Relaxed structures: CuGa2

The amount of Si in CuGa2 was varied, by putting it in place of one Ga atom in cells of 24, 12 and 6 atoms. In each cell the atoms and the lattice relaxed.

CuGa2 (P4/mmm), relaxed in LDA (Quantum ESPRESSO):
{"group": "P4/mmm", "cell": {"a": 2.764, "c": 5.654}, "sites": [["Cu", "1a", 0, 0, 0], ["Ga", "2h", 0.5, 0.5, 0.284]]}

CuGa2 (P4/mmm), relaxed in SCAN (GPAW):
{"group": "P4/mmm", "cell": {"a": 2.807, "c": 5.726}, "sites": [["Cu", "1a", 0, 0, 0], ["Ga", "2h", 0.5, 0.5, 0.2833]]}

Si substituting for Ga in CuGa2 (P4/mmm), 6.25% Si, relaxed in r2SCAN (VASP):
{"group": "I4mm", "cell": {"a": 7.963, "c": 11.461}, "sites": [["Cu", "8d", 0, 0.2462, 0.0026], ["Cu", "8d", 0, 0.2494, 0.4991], ["Ga", "2a", 0, 0, 0.3515], ["Ga", "2a", 0, 0, 0.6397], ["Ga", "2a", 0, 0, 0.8553], ["Ga", "4b", 0, 0.5, 0.1423], ["Ga", "4b", 0, 0.5, 0.3599], ["Ga", "8c", 0.2488, 0.2488, 0.6428], ["Ga", "8c", 0.2498, 0.2498, 0.8592], ["Si", "2a", 0, 0, 0.1341]]}

Si substituting for Ga in CuGa2 (P4/mmm), 6.25% Si, relaxed in PBEsol (GPAW):
{"group": "I4mm", "cell": {"a": 7.956, "c": 11.516}, "sites": [["Cu", "8d", 0, 0.2466, 0.0024], ["Cu", "8d", 0, 0.2494, 0.4993], ["Ga", "2a", 0, 0, 0.3516], ["Ga", "2a", 0, 0, 0.6397], ["Ga", "2a", 0, 0, 0.8552], ["Ga", "4b", 0, 0.5, 0.1423], ["Ga", "4b", 0, 0.5, 0.3598], ["Ga", "8c", 0.249, 0.249, 0.643], ["Ga", "8c", 0.2499, 0.2499, 0.8593], ["Si", "2a", 0, 0, 0.1333]]}

Si substituting for Ga in CuGa2 (P4/mmm), 12.5% Si, relaxed in r2SCAN (VASP):
12
Lattice="5.6105 0 0 0 -5.6105 0 2.8053 -2.8053 -5.7466" pbc="T T T"
Cu 2.812 -5.618 -5.727
Cu 5.604 -5.618 -5.727
Cu 2.812 -2.798 -5.727
Cu 5.604 -2.798 -5.727
Si 4.208 -7.013 -4.217
Ga 7.013 -7.013 -4.085
Ga 4.208 -4.208 -4.085
Ga 7.013 -4.208 -4.117
Ga 4.208 -1.403 -1.694
Ga 1.403 -4.208 -1.643
Ga 4.208 -4.208 -1.611
Ga 1.403 -1.403 -1.611

Si substituting for Ga in CuGa2 (P4/mmm), 12.5% Si, relaxed in PBEsol (GPAW):
12
Lattice="5.6048 0 0 0 -5.6048 0 2.8024 -2.8024 -5.773" pbc="T T T"
Cu 2.807 -5.609 -5.754
Cu 5.6 -5.609 -5.754
Cu 2.807 -2.798 -5.754
Cu 5.6 -2.798 -5.754
Si 4.204 -7.006 -4.245
Ga 7.006 -7.006 -4.1
Ga 4.204 -4.204 -4.1
Ga 7.006 -4.204 -4.135
Ga 4.204 -1.401 -1.706
Ga 1.401 -4.204 -1.65
Ga 4.204 -4.204 -1.616
Ga 1.401 -1.401 -1.616

Si substituting for Ga in CuGa2 (P4/mmm), 25% Si, relaxed in r2SCAN (VASP):
6
Lattice="-2.8201 2.8201 0 -2.8201 -2.8201 0 0 2.8201 5.6524" pbc="T T T"
Cu -2.82 0 0.039
Cu -2.82 2.82 0.039
Si -4.23 1.41 1.499
Ga -1.41 1.41 1.656
Ga -4.23 1.41 3.984
Ga -1.41 1.41 4.088

Si substituting for Ga in CuGa2 (P4/mmm), 25% Si, relaxed in PBEsol (GPAW):
6
Lattice="-2.815 2.815 0 -2.815 -2.815 0 0 2.815 5.6897" pbc="T T T"
Cu -2.815 0 0.038
Cu -2.815 2.815 0.038
Si -4.222 1.407 1.507
Ga -1.407 1.407 1.671
Ga -4.222 1.407 4.011
Ga -1.407 1.407 4.114

Si substituting for Ga in CuGa2 (P4/mmm), 25% Si, relaxed in LDA (Quantum ESPRESSO):
6
Lattice="-2.7731 2.7731 0 -2.7731 -2.7731 0 0 2.7731 5.5788" pbc="T T T"
Cu -2.773 0 0.034
Cu -2.773 2.773 0.034
Si -4.16 1.387 1.491
Ga -1.387 1.387 1.629
Ga -4.16 1.387 3.941
Ga -1.387 1.387 4.028

Si substituting for Ga in CuGa2 (P4/mmm), 25% Si, relaxed in SCAN (GPAW):
6
Lattice="-2.8158 2.8158 0 -2.8158 -2.8158 0 0 2.8158 5.6267" pbc="T T T"
Cu -2.816 0 0.04
Cu -2.816 2.816 0.04
Si -4.224 1.408 1.483
Ga -1.408 1.408 1.647
Ga -4.224 1.408 3.971
Ga -1.408 1.408 4.073
